Computed properties of K2CaMg2Te4 (C2/m)

This crystal was built from Cs2CaCd2Te4 (C2/m) by replacing Cs by K, then replacing Cd by Mg.

How was it computed?
Structure relaxed by r2SCAN in a DFT program. Also run on that structure: the hybrid HSE06. Relaxed separately: PBEsol and the machine-learned potential MACE-MPA-0.

Computing times, on virtual CPUs of a shared AMD EPYC server
Method | k-points | One run
r2SCAN | 6×3×6 | 3 min on 1 CPU
PBEsol | 6×3×6 | 73 s on 1 CPU
r2SCANh | 3×2×3 | 70 s on 2 CPUs
HSE06 | 3×2×3 | 78 s on 1 CPU
MACE-MPA-0 | n/a | under 1 s on 1 CPU
One run is the wall time to compute the 9-atom cell from scratch, at fixed geometry with those k-points, plus any analysis of its bands, orbitals and charges, which differs between methods.

Spin-orbit coupling is left out of the properties listed below, though the crystal holds Te.

Where are the atoms?
data_K2CaMg2Te4
_symmetry_space_group_name_H-M 'C2/m'
_symmetry_Int_Tables_number 12
_cell_length_a 17.169
_cell_length_b 4.546
_cell_length_c 8.552
_cell_angle_alpha 90
_cell_angle_beta 109.72
_cell_angle_gamma 90
loop_
_atom_site_label
_atom_site_fract_x
_atom_site_fract_y
_atom_site_fract_z
Ca1 0 0 0
Mg1 0.3275 0 0.0198
Te1 0.2089 0 0.1894
Te2 0.4831 0 0.2441
K1 0.1206 0 0.5434

Mg has 4 Te at 2.71 to 2.87 Å.

What is known of its stability?
At 0 K, r2SCAN finds no imaginary vibration at the zone centre.

What does the calculation predict?
Property | r2SCAN | HSE06 | PBEsol | MACE-MPA-0
Band gap (eV) | 2.56 | 2.77 | 1.90 | n/a
Formation energy (eV/atom) | −1.358 | n/a | −1.125 | −1.168
Volume per atom (Å³) | 34.91 | n/a | 33.60 | 35.67
Mean static permittivity | 9.6 | n/a | 10.6 | n/a
Bulk modulus (GPa) | n/a | n/a | 20 | 18
Harmonic-mean electron mass (m_e) | 0.251 | n/a | 0.215 | n/a
Mean electronic permittivity | 4.61 | n/a | 5.32 | n/a

In r2SCAN the gap is nearly direct; the valence edge is mainly Te p.